Relaxed structures from a DFT study of S on O's site in Si2ON2 (Cmc21)

They can include metastable forms and reference structures, such as a clean host or a free molecule. Learned potentials proposed many of the starting structures, and made any amorphous part.

A periodic cell (N32O15SSi32), relaxed in r2SCAN:
80
Lattice="8.8846 -5.5009 0 -8.8846 -5.5009 0 0 -5.5009 -9.712" pbc="T T T"
O -4.511 -12.494 -9.523
O 4.512 -12.491 -9.527
O -0.001 -9.905 -9.443
S 0.009 -14.636 -9.218
N -6.977 -11.69 -8.976
N -1.976 -11.714 -8.963
N 1.976 -11.714 -8.963
N 6.978 -11.69 -8.975
N -6.096 -8.962 -8.981
N 6.095 -8.964 -8.981
N -2.497 -8.947 -8.963
N 2.495 -8.947 -8.962
Si -1.571 -11.85 -7.295
Si 1.57 -11.849 -7.295
Si -5.922 -9.08 -7.273
Si -2.824 -9.079 -7.278
Si 2.822 -9.079 -7.277
Si 5.921 -9.08 -7.273
Si -1.569 -6.303 -7.295
Si 1.568 -6.302 -7.295
O -0.001 -12.18 -7.048
O 0 -6.595 -7.01
O -4.374 -9.406 -6.927
O 4.373 -9.407 -6.929
N -2.52 -13.075 -6.545
N 2.519 -13.074 -6.545
N -6.884 -10.314 -6.547
N -1.898 -10.326 -6.543
N 1.896 -10.326 -6.543
N 6.883 -10.314 -6.547
N -2.468 -7.562 -6.542
N 2.468 -7.561 -6.543
Si -1.564 -10.177 -4.863
Si 1.564 -10.177 -4.863
Si -6.015 -7.426 -4.867
Si -2.867 -7.421 -4.875
Si 2.866 -7.421 -4.875
Si 6.014 -7.427 -4.867
Si -1.58 -4.676 -4.883
Si 1.579 -4.676 -4.883
O 0 -4.365 -4.679
O 0 -9.848 -4.578
O -4.441 -7.106 -4.624
O 4.44 -7.106 -4.623
N -1.949 -11.685 -4.114
N 1.95 -11.684 -4.114
N -6.412 -8.929 -4.114
N -2.499 -8.934 -4.122
N 2.499 -8.933 -4.122
N 6.411 -8.93 -4.114
N -1.949 -6.181 -4.112
N 1.949 -6.181 -4.112
Si -2.911 -9.074 -2.46
Si 2.909 -9.074 -2.46
Si -1.573 -6.351 -2.439
Si 1.572 -6.35 -2.439
Si -7.304 -6.318 -2.441
Si 7.304 -6.319 -2.441
Si -2.829 -3.588 -2.443
Si 2.828 -3.587 -2.443
O 0 -12.067 -2.191
O -4.481 -9.392 -2.219
O 4.479 -9.39 -2.218
O -0.001 -6.692 -2.212
N -2.035 -10.337 -1.688
N 2.034 -10.336 -1.686
N -6.441 -7.593 -1.682
N -2.527 -7.577 -1.683
N 2.523 -7.577 -1.682
N 6.442 -7.594 -1.682
N -1.929 -4.839 -1.679
N 1.927 -4.839 -1.679
Si -2.958 -7.411 -0.018
Si 2.958 -7.41 -0.018
Si -1.577 -4.705 -0.002
Si 1.575 -4.704 -0.002
Si -7.117 -4.646 -0.006
Si 7.117 -4.646 -0.008
Si -2.826 -1.933 -0.019
Si 2.827 -1.934 -0.018

A periodic cell (N32O15SSi32, charge +2), relaxed in r2SCAN:
80
Lattice="8.8846 -5.5009 0 -8.8846 -5.5009 0 0 -5.5009 -9.712" pbc="T T T"
O -4.431 -12.626 -9.459
O 0.021 -9.841 -9.478
O 4.428 -12.747 -9.44
S 0.375 -14.352 -8.966
N -6.927 -11.734 -8.967
N -1.914 -11.695 -8.96
N 6.872 -11.72 -8.954
N -2.457 -8.971 -8.964
N 2.521 -8.962 -8.967
N -2.473 -14.413 -8.942
N 2.313 -14.389 -8.921
N 1.956 -11.675 -8.947
Si -1.568 -11.815 -7.275
Si 1.582 -11.804 -7.264
Si -2.88 -9.097 -7.307
Si 2.887 -9.089 -7.291
Si 1.565 -6.362 -7.275
Si -1.591 -6.349 -7.263
O -4.478 -9.429 -7.215
Si -6.045 -9.092 -7.203
Si 6.03 -9.074 -7.232
O 4.464 -9.418 -7.084
O -0.015 -6.688 -7.109
O 0.008 -12.084 -7.003
N -2.478 -13.069 -6.526
N 2.485 -13.077 -6.521
N -6.947 -10.355 -6.517
N -1.986 -10.325 -6.523
N 1.98 -10.318 -6.52
N 6.954 -10.331 -6.531
N -2.54 -7.581 -6.547
N 2.511 -7.581 -6.54
Si -1.568 -10.171 -4.865
Si 1.572 -10.173 -4.86
Si -2.884 -7.419 -4.867
Si 2.882 -7.428 -4.866
Si 6.019 -7.42 -4.854
Si -1.564 -4.678 -4.852
Si -6.019 -7.431 -4.848
Si 1.564 -4.694 -4.842
O 0.001 -9.834 -4.626
O -4.451 -7.097 -4.604
O 4.45 -7.088 -4.615
O 0.002 -4.346 -4.593
N -1.926 -11.687 -4.104
N 1.919 -11.701 -4.119
N -6.37 -8.957 -4.114
N -2.504 -8.933 -4.121
N 2.518 -8.944 -4.113
N 6.382 -8.94 -4.114
N -1.94 -6.193 -4.119
N 1.937 -6.206 -4.11
Si 2.901 -9.081 -2.461
Si -2.895 -9.05 -2.474
Si -7.306 -6.379 -2.461
Si -1.562 -6.34 -2.451
Si 1.56 -6.35 -2.446
Si 7.325 -6.368 -2.449
Si -2.861 -3.607 -2.446
Si 2.874 -3.615 -2.444
O -4.437 -9.435 -2.167
O 4.455 -9.419 -2.157
O -0.002 -6.684 -2.186
O 0.007 -12.135 -2.138
N 1.994 -10.362 -1.714
N -1.979 -10.333 -1.698
N -6.379 -7.602 -1.689
N -2.504 -7.572 -1.686
N 2.5 -7.588 -1.685
N 6.385 -7.587 -1.686
N 1.955 -4.852 -1.682
N -1.927 -4.835 -1.687
Si -7.187 -4.802 -0.078
Si -2.859 -7.378 -0.025
Si 2.855 -7.359 -0.043
Si 6.868 -4.774 -0.049
Si -1.535 -4.694 -0.02
Si 1.579 -4.676 -0.015
Si -2.88 -2.024 -0.025
Si 2.895 -1.983 -0.025

A periodic cell (N32O15SSi32, charge -2), relaxed in r2SCAN:
80
Lattice="8.8846 -5.5009 0 -8.8846 -5.5009 0 0 -5.5009 -9.712" pbc="T T T"
Si -2.878 -12.99 -9.697
Si 2.879 -12.987 -9.698
Si -1.595 -10.206 -9.697
Si 1.592 -10.204 -9.696
Si -2.836 -7.393 -9.693
Si 2.835 -7.39 -9.692
O -4.457 -12.657 -9.458
O 4.458 -12.649 -9.466
O -0.002 -9.945 -9.468
N -6.963 -11.666 -8.957
N 6.964 -11.672 -8.956
N -6.329 -9.016 -8.966
N 6.333 -9.019 -8.966
N -2.035 -11.682 -8.925
N 2.036 -11.679 -8.924
N -2.472 -8.934 -8.947
N 2.466 -8.93 -8.947
Si -1.585 -11.846 -7.283
Si 1.585 -11.843 -7.283
Si -6.004 -9.115 -7.312
Si -2.861 -9.086 -7.282
Si 2.859 -9.084 -7.282
Si 6.004 -9.117 -7.313
Si -1.569 -6.333 -7.31
Si 1.569 -6.33 -7.311
O 0 -12.107 -7.032
O -4.428 -9.399 -6.994
O 4.426 -9.398 -6.999
O 0 -6.649 -6.995
N -2.47 -13.111 -6.527
N 2.472 -13.107 -6.527
N -6.925 -10.336 -6.523
N -1.956 -10.338 -6.516
N 1.955 -10.335 -6.516
N 6.922 -10.34 -6.522
N -2.482 -7.584 -6.523
N 2.483 -7.58 -6.524
Si 6.041 -7.451 -4.86
Si -6.04 -7.449 -4.86
Si -2.884 -7.444 -4.862
Si 2.885 -7.442 -4.863
Si -1.585 -4.698 -4.861
Si 1.585 -4.696 -4.861
Si -1.577 -10.189 -4.847
Si 1.577 -10.187 -4.848
O 0 -9.866 -4.622
O -4.464 -7.144 -4.637
O 4.465 -7.144 -4.638
O 0 -4.408 -4.631
N -1.948 -11.699 -4.098
N 1.95 -11.696 -4.098
N -6.412 -8.942 -4.083
N -2.489 -8.942 -4.095
N 2.488 -8.939 -4.096
N 6.41 -8.945 -4.083
N -2.025 -6.176 -4.101
N 2.026 -6.174 -4.101
Si -2.835 -9.107 -2.405
Si 2.833 -9.105 -2.405
O 0 -6.537 -2.439
Si -7.321 -6.335 -2.414
Si -1.602 -6.331 -2.443
Si 1.601 -6.329 -2.443
Si 7.322 -6.337 -2.413
Si -2.884 -3.585 -2.413
Si 2.882 -3.583 -2.413
O 0.001 -12.255 -2.24
O -4.427 -9.431 -2.205
O 4.425 -9.43 -2.205
N -1.876 -10.327 -1.684
N 1.874 -10.325 -1.685
N -6.379 -7.576 -1.668
N -2.538 -7.561 -1.686
N 2.537 -7.558 -1.687
N 6.382 -7.579 -1.668
N -1.965 -4.832 -1.658
N 1.961 -4.829 -1.657
S -0.001 -8.225 -0.21
Si -1.217 -10.066 -0.015
Si 1.216 -10.06 -0.016

A periodic cell (N32O15SSi32, charge -4), relaxed in r2SCAN:
80
Lattice="8.8846 -5.5009 0 -8.8846 -5.5009 0 0 -5.5009 -9.712" pbc="T T T"
Si -1.389 -15.506 -9.685
Si 1.389 -15.505 -9.676
Si -1.609 -10.232 -9.692
Si 1.605 -10.232 -9.69
O -4.535 -12.478 -9.613
O 4.536 -12.47 -9.625
O -0.002 -9.977 -9.463
N -6.997 -11.684 -8.962
N -2.092 -11.672 -8.952
N 6.998 -11.683 -8.964
N -6.008 -8.978 -8.999
N 6.017 -8.981 -9.002
N -2.483 -8.929 -8.973
N 2.478 -8.929 -8.971
N 2.091 -11.671 -8.948
S 0.003 -13.591 -8.401
Si -1.379 -12.081 -7.324
Si 1.382 -12.084 -7.322
Si -5.895 -9.088 -7.315
Si -2.8 -9.138 -7.285
Si 2.799 -9.137 -7.284
Si 5.898 -9.088 -7.318
Si -1.576 -6.31 -7.316
Si 1.575 -6.309 -7.314
O -0.001 -6.555 -6.958
O -4.352 -9.434 -6.907
O 4.353 -9.429 -6.914
N -1.89 -10.388 -6.591
N 1.894 -10.39 -6.588
N -2.571 -13.105 -6.531
N -6.833 -10.341 -6.538
N 6.833 -10.342 -6.539
N -6.311 -7.604 -6.527
N -2.443 -7.598 -6.541
N 2.441 -7.598 -6.539
O 0.002 -11.933 -6.341
Si -1.543 -10.232 -4.928
Si 1.543 -10.232 -4.926
Si -2.843 -7.468 -4.879
Si 2.843 -7.468 -4.877
Si -5.999 -7.443 -4.877
Si 5.999 -7.444 -4.88
Si -1.593 -4.693 -4.901
Si 1.593 -4.693 -4.899
O 0 -4.397 -4.704
O -4.416 -7.15 -4.593
O 4.417 -7.151 -4.595
O 0 -9.84 -4.549
N -1.986 -11.701 -4.122
N 1.987 -11.7 -4.118
N -2.48 -8.973 -4.136
N 2.479 -8.971 -4.133
N -6.422 -8.945 -4.105
N 6.42 -8.946 -4.107
N -1.946 -6.201 -4.113
N 1.946 -6.2 -4.11
Si -2.88 -9.118 -2.454
Si 2.876 -9.116 -2.451
Si -1.587 -6.363 -2.43
Si 1.584 -6.362 -2.428
Si -7.301 -6.297 -2.446
Si 7.3 -6.298 -2.449
Si -2.826 -3.582 -2.436
Si 2.823 -3.582 -2.434
O -0.001 -12.118 -2.282
O -4.481 -9.379 -2.249
O 4.478 -9.377 -2.249
O -0.002 -6.674 -2.225
N -2.019 -10.35 -1.697
N 2.014 -10.348 -1.693
N -6.473 -7.601 -1.682
N -2.527 -7.592 -1.696
N 2.522 -7.591 -1.692
N 6.474 -7.602 -1.685
N -1.934 -4.844 -1.681
N 1.931 -4.843 -1.679
Si -2.975 -7.436 -0.005
Si 2.977 -7.434 -0.003
Si -2.791 -1.888 -0.013
Si 2.791 -1.889 -0.011

A periodic cell (N32O15SSi32, charge -3, atomic moments summing to 0.6 μB), relaxed in r2SCAN:
80
Lattice="8.8846 -5.5009 0 -8.8846 -5.5009 0 0 -5.5009 -9.712" pbc="T T T"
Si -1.374 -15.596 -9.71
Si 1.374 -15.596 -9.693
Si -1.602 -10.216 -9.7
Si 1.599 -10.215 -9.698
O 4.5 -12.541 -9.554
O -4.496 -12.551 -9.548
O -0.001 -9.949 -9.476
N -6.989 -11.69 -8.967
N 6.996 -11.688 -8.972
N -6.175 -8.993 -9.019
N 6.183 -8.998 -9.021
N -2.479 -8.925 -8.974
N 2.476 -8.925 -8.971
N -2.067 -11.661 -8.948
N 2.068 -11.659 -8.943
S 0.003 -13.561 -8.305
Si -1.394 -12.025 -7.312
Si 1.397 -12.026 -7.309
Si -5.967 -9.092 -7.325
Si -2.837 -9.133 -7.296
Si 2.836 -9.133 -7.294
Si 5.97 -9.094 -7.328
Si -1.575 -6.333 -7.308
Si 1.576 -6.332 -7.305
O -4.406 -9.416 -7.001
O 4.407 -9.413 -7.004
O 0 -6.608 -6.987
N -1.948 -10.383 -6.577
N 1.951 -10.383 -6.573
N -2.537 -13.107 -6.535
N 2.54 -13.104 -6.531
N -6.869 -10.351 -6.537
N 6.87 -10.352 -6.539
N -2.468 -7.601 -6.545
N 2.467 -7.601 -6.54
O 0.001 -11.818 -6.378
Si -1.547 -10.219 -4.926
Si 1.546 -10.218 -4.923
Si -2.852 -7.463 -4.876
Si 2.851 -7.463 -4.873
Si -6.005 -7.439 -4.879
Si 6.005 -7.443 -4.884
Si -1.588 -4.692 -4.89
Si 1.588 -4.69 -4.888
O 0 -4.386 -4.674
O -0.001 -9.816 -4.567
O -4.425 -7.14 -4.603
O 4.425 -7.141 -4.605
N -1.974 -11.698 -4.122
N 1.974 -11.695 -4.115
N -2.483 -8.967 -4.128
N 2.479 -8.965 -4.123
N -6.405 -8.945 -4.105
N 6.401 -8.949 -4.107
N -1.947 -6.2 -4.113
N 1.949 -6.198 -4.11
Si 7.308 -6.32 -2.456
Si -2.857 -9.111 -2.447
Si 2.851 -9.109 -2.441
Si -7.312 -6.316 -2.449
Si -1.584 -6.348 -2.434
Si 1.582 -6.346 -2.432
Si -2.859 -3.585 -2.437
Si 2.854 -3.582 -2.435
O -0.002 -12.176 -2.258
O -4.452 -9.398 -2.227
O 4.446 -9.4 -2.226
O -0.001 -6.653 -2.218
N -1.952 -10.34 -1.698
N 1.94 -10.334 -1.689
N -6.425 -7.584 -1.687
N -2.508 -7.587 -1.691
N 2.506 -7.583 -1.687
N 6.424 -7.588 -1.691
N -1.948 -4.835 -1.682
N 1.945 -4.833 -1.68
Si -2.922 -7.442 -0.004
Si 2.926 -7.438 -0.001
Si -2.817 -1.9 -0.014
Si 2.819 -1.903 -0.011

A periodic cell (N32O15SSi32, charge -1, atomic moments summing to 0.4 μB), relaxed in r2SCAN:
80
Lattice="8.8846 -5.5009 0 -8.8846 -5.5009 0 0 -5.5009 -9.712" pbc="T T T"
Si 1.577 -10.194 -9.71
O -4.49 -12.531 -9.501
O 4.497 -12.511 -9.505
O -0.006 -9.902 -9.458
N -1.971 -11.719 -8.965
N 1.974 -11.706 -8.961
N -6.138 -9.001 -9.018
N 6.152 -9.02 -9.024
N -2.499 -8.941 -8.965
N 2.482 -8.928 -8.962
S 0.007 -14.405 -8.94
N -6.97 -11.674 -8.947
N 6.981 -11.69 -8.948
Si -1.577 -11.844 -7.295
Si 1.574 -11.833 -7.292
Si -5.948 -9.087 -7.319
Si -2.842 -9.075 -7.285
Si 2.839 -9.066 -7.285
Si 5.95 -9.102 -7.328
Si -1.567 -6.31 -7.286
Si 1.572 -6.298 -7.285
O -0.001 -12.079 -6.982
O -4.395 -9.384 -6.951
O 4.392 -9.39 -6.968
O 0.004 -6.591 -6.98
N -2.501 -13.096 -6.56
N 2.502 -13.08 -6.556
N -6.881 -10.311 -6.532
N -1.941 -10.329 -6.543
N 1.933 -10.316 -6.54
N 6.878 -10.324 -6.534
N -2.459 -7.574 -6.533
N 2.469 -7.561 -6.532
Si -1.578 -10.182 -4.871
Si 1.571 -10.171 -4.868
Si -6.012 -7.424 -4.881
Si -2.859 -7.428 -4.87
Si 2.86 -7.418 -4.868
Si 6.012 -7.438 -4.885
Si -1.584 -4.676 -4.879
Si 1.582 -4.663 -4.876
O -0.002 -4.36 -4.667
O -0.004 -9.863 -4.613
O -4.435 -7.109 -4.644
O 4.439 -7.114 -4.641
N -1.973 -11.686 -4.129
N 1.979 -11.67 -4.122
N -6.409 -8.916 -4.104
N -2.495 -8.934 -4.116
N 2.482 -8.919 -4.111
N 6.401 -8.932 -4.107
N -1.949 -6.182 -4.106
N 1.956 -6.167 -4.104
Si -7.321 -6.316 -2.452
Si 7.316 -6.327 -2.458
Si -2.879 -9.085 -2.443
Si 2.872 -9.074 -2.439
Si -1.579 -6.341 -2.432
Si 1.579 -6.329 -2.431
Si -2.856 -3.575 -2.435
Si 2.849 -3.564 -2.432
O 0 -12.207 -2.326
O -4.461 -9.387 -2.215
O 4.451 -9.394 -2.218
O 0.002 -6.655 -2.206
N -1.949 -10.323 -1.715
N 1.936 -10.309 -1.707
N -6.417 -7.562 -1.677
N -2.515 -7.574 -1.683
N 2.519 -7.56 -1.68
N 6.417 -7.576 -1.681
N -1.948 -4.829 -1.677
N 1.937 -4.816 -1.675
Si -2.935 -7.461 -0.009
Si 2.942 -7.442 -0.007
Si -7.376 -4.654 -0.02
Si -1.587 -4.703 0
Si 7.402 -4.675 -0.033
Si -2.827 -1.906 -0.006
Si 2.829 -1.9 -0.004

A periodic cell (N32O15SSi32, charge +1, atomic moments summing to 0.7 μB), relaxed in r2SCAN:
80
Lattice="8.8846 -5.5009 0 -8.8846 -5.5009 0 0 -5.5009 -9.712" pbc="T T T"
S 0 -14.609 -9.671
Si -1.568 -10.216 -9.706
Si 1.574 -10.218 -9.706
O -4.519 -12.513 -9.52
O 4.519 -12.518 -9.517
O 0.003 -9.912 -9.43
N -6.982 -11.702 -8.958
N -1.975 -11.723 -8.955
N 1.977 -11.726 -8.955
N 6.981 -11.699 -8.957
N -2.49 -8.962 -8.951
N 6.125 -8.957 -8.951
N -6.129 -8.959 -8.95
N 2.497 -8.964 -8.95
Si -1.57 -11.863 -7.286
Si 1.571 -11.866 -7.286
Si -2.821 -9.097 -7.266
Si 2.824 -9.099 -7.264
Si -1.569 -6.321 -7.27
Si 1.569 -6.322 -7.27
Si -5.92 -9.089 -7.242
Si 5.921 -9.086 -7.242
O 0 -12.238 -7.075
O 0 -6.619 -7.007
O -4.373 -9.437 -6.927
O 4.376 -9.438 -6.921
N -2.529 -13.077 -6.532
N 2.53 -13.08 -6.532
N -6.911 -10.315 -6.543
N -1.88 -10.337 -6.534
N 1.882 -10.339 -6.535
N 6.914 -10.312 -6.545
N -2.482 -7.571 -6.535
N 2.482 -7.573 -6.536
Si -1.559 -10.183 -4.855
Si 1.561 -10.185 -4.855
Si -6.008 -7.433 -4.855
Si -2.868 -7.424 -4.866
Si 2.87 -7.427 -4.867
Si 6.01 -7.432 -4.854
Si -1.57 -4.68 -4.87
Si 1.575 -4.683 -4.869
O 0.003 -4.361 -4.651
O 0.002 -9.852 -4.551
O -4.439 -7.108 -4.6
O 4.44 -7.111 -4.599
N -1.944 -11.693 -4.106
N 1.944 -11.697 -4.108
N -6.403 -8.94 -4.108
N -2.503 -8.941 -4.116
N 2.505 -8.944 -4.116
N 6.411 -8.937 -4.107
N -1.943 -6.188 -4.107
N 1.946 -6.191 -4.107
Si -2.933 -9.058 -2.466
Si 2.936 -9.064 -2.466
Si -1.567 -6.358 -2.435
Si 1.57 -6.361 -2.436
Si -7.302 -6.338 -2.443
Si 7.304 -6.336 -2.442
Si -2.816 -3.601 -2.437
Si 2.819 -3.604 -2.437
O 0.001 -12.005 -2.155
O -4.489 -9.39 -2.192
O 4.493 -9.394 -2.196
O 0.001 -6.714 -2.202
N -2.084 -10.355 -1.681
N 2.089 -10.361 -1.681
N -6.461 -7.61 -1.669
N -2.525 -7.583 -1.673
N 2.527 -7.587 -1.673
N 6.459 -7.605 -1.67
N 1.924 -4.853 -1.671
N -1.918 -4.849 -1.671
Si -2.961 -7.404 -0.011
Si 2.961 -7.408 -0.011
Si -7.036 -4.683 -0.002
Si 7.036 -4.68 -0.001
Si -2.818 -1.958 -0.006
Si 2.82 -1.96 -0.006

A periodic cell (N32O15SSi32, charge -2), relaxed in r2SCAN:
80
Lattice="8.8846 -5.5009 0 -8.8846 -5.5009 0 0 -5.5009 -9.712" pbc="T T T"
Si -1.22 -15.621 -9.681
Si 1.22 -15.62 -9.679
O -4.493 -12.557 -9.475
O 4.493 -12.556 -9.478
O 0 -9.904 -9.473
N -2.594 -14.494 -9.059
N 2.595 -14.493 -9.058
N -7.054 -11.681 -8.962
N -1.974 -11.703 -8.971
N 1.974 -11.703 -8.971
N 7.054 -11.681 -8.962
N -2.47 -8.92 -8.977
N 2.469 -8.92 -8.976
S 0.001 -14.734 -7.988
Si -6.019 -9.103 -7.358
Si 6.018 -9.103 -7.359
Si -1.585 -11.826 -7.301
Si 1.584 -11.826 -7.301
Si -2.86 -9.06 -7.309
Si 2.859 -9.06 -7.308
Si -1.553 -6.306 -7.281
Si 1.553 -6.305 -7.281
O -4.43 -9.319 -7.087
O 4.429 -9.321 -7.088
O -0.001 -11.948 -7.005
O 0 -6.625 -6.887
N -2.455 -13.105 -6.555
N 2.453 -13.104 -6.554
N -6.747 -10.396 -6.474
N 6.748 -10.395 -6.474
N -2.013 -10.335 -6.536
N 2.012 -10.335 -6.536
N -2.452 -7.587 -6.531
N 2.453 -7.587 -6.531
Si -1.587 -10.177 -4.878
Si 1.586 -10.177 -4.878
Si -6.033 -7.441 -4.887
Si -2.864 -7.435 -4.872
Si 2.864 -7.435 -4.872
Si 6.033 -7.442 -4.887
Si -1.599 -4.694 -4.872
Si 1.6 -4.694 -4.872
O 0 -9.858 -4.683
O -4.45 -7.127 -4.666
O 4.451 -7.128 -4.665
O 0.001 -4.406 -4.696
N -1.959 -11.685 -4.124
N 1.959 -11.684 -4.123
N -6.419 -8.926 -4.093
N -2.492 -8.936 -4.102
N 2.491 -8.935 -4.102
N 6.419 -8.927 -4.093
N -1.96 -6.192 -4.089
N 1.96 -6.192 -4.089
Si -2.854 -9.102 -2.412
Si 2.853 -9.102 -2.412
Si -7.319 -6.3 -2.441
Si -1.584 -6.337 -2.425
Si 1.583 -6.336 -2.425
Si 7.318 -6.301 -2.442
Si -2.861 -3.561 -2.427
Si 2.86 -3.561 -2.426
O 0 -12.204 -2.276
O -4.45 -9.394 -2.212
O 4.449 -9.394 -2.214
O -0.001 -6.651 -2.185
N -1.912 -10.313 -1.687
N 1.911 -10.312 -1.686
N -6.404 -7.555 -1.682
N -2.525 -7.561 -1.686
N 2.523 -7.56 -1.686
N 6.404 -7.556 -1.682
N -1.944 -4.818 -1.679
N 1.943 -4.817 -1.679
Si -2.925 -7.46 -0.011
Si 2.925 -7.459 -0.012
Si -1.583 -4.69 -0.005
Si 1.583 -4.69 -0.005
Si -2.805 -1.872 -0.001
Si 2.805 -1.872 0

A periodic cell (N32O15SSi32, charge -2), relaxed in r2SCAN:
80
Lattice="8.8846 -5.5009 0 -8.8846 -5.5009 0 0 -5.5009 -9.712" pbc="T T T"
Si 2.799 -7.37 -9.709
Si 1.217 -15.569 -9.64
O -4.476 -12.643 -9.483
O 4.499 -12.487 -9.505
O -0.036 -9.901 -9.489
N -2.496 -14.533 -9.079
N -6.18 -9.004 -9.112
N -7.044 -11.657 -8.961
N -1.982 -11.727 -8.995
N 1.961 -11.698 -8.972
N -2.526 -8.947 -8.999
N 2.433 -8.912 -8.975
N -1.827 -6.222 -8.989
S 0.205 -14.55 -7.996
Si -6.115 -9.079 -7.374
Si 6.051 -9.14 -7.391
Si -1.606 -11.834 -7.322
Si 1.564 -11.822 -7.3
Si -2.934 -9.076 -7.326
Si 2.871 -9.075 -7.319
Si -1.546 -6.349 -7.306
Si 1.577 -6.313 -7.277
O 4.453 -9.362 -7.162
O -4.496 -9.272 -7.069
O -0.026 -11.885 -6.986
O 0.013 -6.631 -6.931
N -2.451 -13.14 -6.587
N -2.083 -10.357 -6.561
N -2.46 -7.608 -6.553
N 2.449 -13.068 -6.534
N 6.812 -10.408 -6.518
N 2.015 -10.33 -6.533
N 2.471 -7.6 -6.537
N -6.721 -10.425 -6.449
Si -1.62 -10.205 -4.914
Si 1.561 -10.171 -4.884
Si -2.876 -7.452 -4.893
Si 6.02 -7.485 -4.923
Si -6.037 -7.42 -4.878
Si 2.853 -7.439 -4.87
Si -1.581 -4.721 -4.896
Si 1.613 -4.693 -4.868
O -0.036 -9.872 -4.718
O 4.446 -7.167 -4.674
O -4.449 -7.112 -4.65
O 0.007 -4.406 -4.702
N -1.968 -11.727 -4.171
N 1.949 -11.664 -4.105
N -2.528 -8.966 -4.132
N 6.399 -8.972 -4.125
N -6.432 -8.909 -4.088
N 2.441 -8.923 -4.093
N -1.941 -6.224 -4.117
N 1.965 -6.188 -4.082
Si -2.889 -9.125 -2.45
Si 7.281 -6.357 -2.494
Si -2.903 -3.608 -2.458
Si 2.809 -9.094 -2.405
Si -1.584 -6.362 -2.446
Si -7.358 -6.282 -2.429
Si 1.579 -6.327 -2.423
Si 2.831 -3.54 -2.422
O -0.034 -12.219 -2.285
O -4.48 -9.379 -2.204
O 4.404 -9.439 -2.25
O -0.002 -6.656 -2.189
N -1.979 -10.374 -1.744
N 1.814 -10.273 -1.671
N -2.511 -7.602 -1.711
N 6.376 -7.604 -1.714
N -6.426 -7.53 -1.676
N 2.528 -7.542 -1.689
N -1.978 -4.852 -1.7
N 1.917 -4.802 -1.68
Si -1.269 -10.205 -0.092
Si -2.899 -7.501 -0.034
Si 2.941 -7.445 -0.016
Si -1.616 -4.706 -0.024
Si 1.553 -4.686 -0.004
Si -2.828 -1.898 -0.028
